Relaxed structures: KSrZrNbO6

The Zr and Nb atoms of KSrZrNbO6 were arranged in different patterns on the sites that they share. All patterns used one cell of 20 atoms with 4 of these sites, and the atoms and the lattice relaxed.

KSrZrNbO6 (F-43m), relaxed in r2SCAN (VASP):
{"group": "F-43m", "cell": {"a": 8.154}, "sites": [["K", "4d", 0.25, 0.25, 0.75], ["Nb", "4a", 0, 0, 0], ["O", "24f", 0, 0, 0.2438], ["Sr", "4c", 0.25, 0.25, 0.25], ["Zr", "4b", 0, 0, 0.5]]}

KSrZrNbO6 (F-43m), relaxed in PBEsol (Quantum ESPRESSO):
{"group": "F-43m", "cell": {"a": 8.122}, "sites": [["K", "4d", 0.25, 0.25, 0.75], ["Nb", "4a", 0, 0, 0], ["O", "24f", 0, 0, 0.2441], ["Sr", "4c", 0.25, 0.25, 0.25], ["Zr", "4b", 0, 0, 0.5]]}

KSrZrNbO6 (P42/mmc), unstable to distortion according to a learned potential, relaxed in PBEsol (Quantum ESPRESSO):
{"group": "P4_2/mmc", "cell": {"a": 5.745, "c": 8.128}, "sites": [["K", "2d", 0, 0.5, 0.5], ["Nb", "2f", 0.5, 0.5, 0.25], ["O", "2a", 0, 0, 0], ["O", "2b", 0.5, 0.5, 0], ["O", "8n", 0.2578, 0.2578, 0.25], ["Sr", "2c", 0, 0.5, 0], ["Zr", "2e", 0, 0, 0.25]]}

KSrZrNbO6 (P4/nmm), unstable to distortion according to a learned potential, relaxed in PBEsol (Quantum ESPRESSO):
{"group": "P4/nmm", "origin": 2, "cell": {"a": 5.749, "c": 8.132}, "sites": [["K", "2c", 0.25, 0.25, 0.7482], ["Nb", "2a", 0.25, 0.75, 0], ["O", "4d", 0, 0, 0], ["O", "4e", 0, 0, 0.5], ["O", "4f", 0.25, 0.75, 0.2387], ["Sr", "2c", 0.25, 0.25, 0.2618], ["Zr", "2b", 0.25, 0.75, 0.5]]}
